Relaxed structures: Co2Ga2Ge

In Co2Ga2Ge, every Co atom was replaced by Ru, Rh or Ir. Each began in the structure of Co2Ga2Ge, and the atoms and the lattice relaxed within its symmetry.

Co2Ga2Ge (P-3m1), relaxed in SG4 (VASP):
{"group": "P-3m1", "cell": {"a": 3.945, "c": 4.903}, "sites": [["Co", "2d", "1/3", "2/3", 0.1365], ["Ga", "2d", "1/3", "2/3", 0.6335], ["Ge", "1a", 0, 0, 0]]}

Ru2Ga2Ge (P-3m1), relaxed in PBEsol (GPAW):
{"group": "P-3m1", "cell": {"a": 4.153, "c": 5.15}, "sites": [["Ga", "2d", "1/3", "2/3", 0.6269], ["Ge", "1a", 0, 0, 0], ["Ru", "2d", "1/3", "2/3", 0.1378]]}

Ru2Ga2Ge (P-3m1), relaxed in SG4 (VASP):
{"group": "P-3m1", "cell": {"a": 4.149, "c": 5.147}, "sites": [["Ga", "2d", "1/3", "2/3", 0.6264], ["Ge", "1a", 0, 0, 0], ["Ru", "2d", "1/3", "2/3", 0.1372]]}

Rh2Ga2Ge (P-3m1), relaxed in PBEsol (GPAW):
{"group": "P-3m1", "cell": {"a": 4.137, "c": 5.226}, "sites": [["Ga", "2d", "1/3", "2/3", 0.6318], ["Ge", "1a", 0, 0, 0], ["Rh", "2d", "1/3", "2/3", 0.1501]]}

Rh2Ga2Ge (P-3m1), relaxed in SG4 (VASP):
{"group": "P-3m1", "cell": {"a": 4.13, "c": 5.204}, "sites": [["Ga", "2d", "1/3", "2/3", 0.6314], ["Ge", "1a", 0, 0, 0], ["Rh", "2d", "1/3", "2/3", 0.148]]}

Ir2Ga2Ge (P-3m1), relaxed in PBEsol (GPAW) (doubtful: it relaxed to a cell whose proportions differ from the given one's by over 8%):
{"group": "P-3m1", "cell": {"a": 4.146, "c": 5.303}, "sites": [["Ga", "2d", "1/3", "2/3", 0.6306], ["Ge", "1a", 0, 0, 0], ["Ir", "2d", "1/3", "2/3", 0.1551]]}

Ir2Ga2Ge (P-3m1), relaxed in SG4 (VASP) (doubtful: it relaxed to a cell whose proportions differ from the given one's by over 8%):
{"group": "P-3m1", "cell": {"a": 4.149, "c": 5.272}, "sites": [["Ga", "2d", "1/3", "2/3", 0.6306], ["Ge", "1a", 0, 0, 0], ["Ir", "2d", "1/3", "2/3", 0.154]]}

Ru2Ga2Ge (P-3m1), held on the lattice of Co2Ga2Ge, relaxed in r2SCAN (VASP):
{"group": "P-3m1", "cell": {"a": 3.952, "c": 4.908}, "sites": [["Ga", "2d", "1/3", "2/3", 0.6283], ["Ge", "1a", 0, 0, 0], ["Ru", "2d", "1/3", "2/3", 0.1443]]}

Ru2Ga2Ge (P-3m1), held on the lattice of Co2Ga2Ge, relaxed in PBEsol (GPAW):
{"group": "P-3m1", "cell": {"a": 3.957, "c": 4.919}, "sites": [["Ga", "2d", "1/3", "2/3", 0.6288], ["Ge", "1a", 0, 0, 0], ["Ru", "2d", "1/3", "2/3", 0.1433]]}

Ru2Ga2Ge (P-3m1), held on the lattice of Co2Ga2Ge, relaxed in SG4 (VASP):
{"group": "P-3m1", "cell": {"a": 3.945, "c": 4.903}, "sites": [["Ga", "2d", "1/3", "2/3", 0.6283], ["Ge", "1a", 0, 0, 0], ["Ru", "2d", "1/3", "2/3", 0.1432]]}
